Relaxed structures: Mo

In pure Mo, one Mo atom in 32 was replaced by Ni or Ru. All runs used one cell of 32 atoms, in which the atoms and the lattice relaxed.

Ru substituting for Mo in Mo (Im-3m), 1 in 32, relaxed in PBE (Quantum ESPRESSO):
{"group": "Fm-3m", "cell": {"a": 12.632}, "sites": [["Mo", "4b", 0, 0, 0.5], ["Mo", "8c", 0.25, 0.25, 0.25], ["Mo", "24d", 0, 0.25, 0.25], ["Mo", "24e", 0, 0, 0.2475], ["Mo", "32f", 0.1251, 0.1251, 0.3749], ["Mo", "32f", 0.126, 0.126, 0.126], ["Ru", "4a", 0, 0, 0]]}
